Relaxed structures: Au2CdZn

The crystal structure of Au2CdZn was changed from P4/mmm to C2/m or Cmmm. The composition was held, and the atoms and the lattice relaxed within each structure's symmetry.

Au2CdZn (P4/mmm), started as P4/mmm, relaxed in PBEsol (GPAW):
{"group": "P4/mmm", "cell": {"a": 3.122, "c": 6.896}, "sites": [["Au", "2h", 0.5, 0.5, 0.2771], ["Cd", "1a", 0, 0, 0], ["Zn", "1b", 0, 0, 0.5]]}

Au2CdZn (P4/mmm), started as P4/mmm, relaxed in MS1 (VASP):
{"group": "P4/mmm", "cell": {"a": 3.109, "c": 6.975}, "sites": [["Au", "2h", 0.5, 0.5, 0.2799], ["Cd", "1a", 0, 0, 0], ["Zn", "1b", 0, 0, 0.5]]}

Au2CdZn (I4/mmm), relaxed in PBEsol (GPAW):
{"group": "I4/mmm", "cell": {"a": 4.394, "c": 7.011}, "sites": [["Au", "4d", 0, 0.5, 0.25], ["Cd", "2a", 0, 0, 0], ["Zn", "2b", 0, 0, 0.5]]}

Au2CdZn (I4/mmm), relaxed in MS1 (VASP) (doubtful: it relaxed to a cell whose proportions differ from the given one's by over 8%):
{"group": "I4/mmm", "cell": {"a": 4.333, "c": 7.216}, "sites": [["Au", "4d", 0, 0.5, 0.25], ["Cd", "2a", 0, 0, 0], ["Zn", "2b", 0, 0, 0.5]]}

Au2CdZn (P4/mmm), started as Cmmm, unstable to distortion according to a learned potential, relaxed in r2SCAN (VASP):
{"group": "P4/mmm", "cell": {"a": 4.566, "c": 3.339}, "sites": [["Au", "2e", 0, 0.5, 0.5], ["Cd", "1a", 0, 0, 0], ["Zn", "1c", 0.5, 0.5, 0]]}

Au2CdZn (P4/mmm), started as Cmmm, unstable to distortion according to a learned potential, relaxed in PBEsol (GPAW):
{"group": "P4/mmm", "cell": {"a": 4.527, "c": 3.308}, "sites": [["Au", "2e", 0, 0.5, 0.5], ["Cd", "1a", 0, 0, 0], ["Zn", "1c", 0.5, 0.5, 0]]}

Au2CdZn (P4/mmm), started as Cmmm, unstable to distortion according to a learned potential, relaxed in MS1 (VASP):
{"group": "P4/mmm", "cell": {"a": 4.505, "c": 3.331}, "sites": [["Au", "2e", 0, 0.5, 0.5], ["Cd", "1a", 0, 0, 0], ["Zn", "1c", 0.5, 0.5, 0]]}
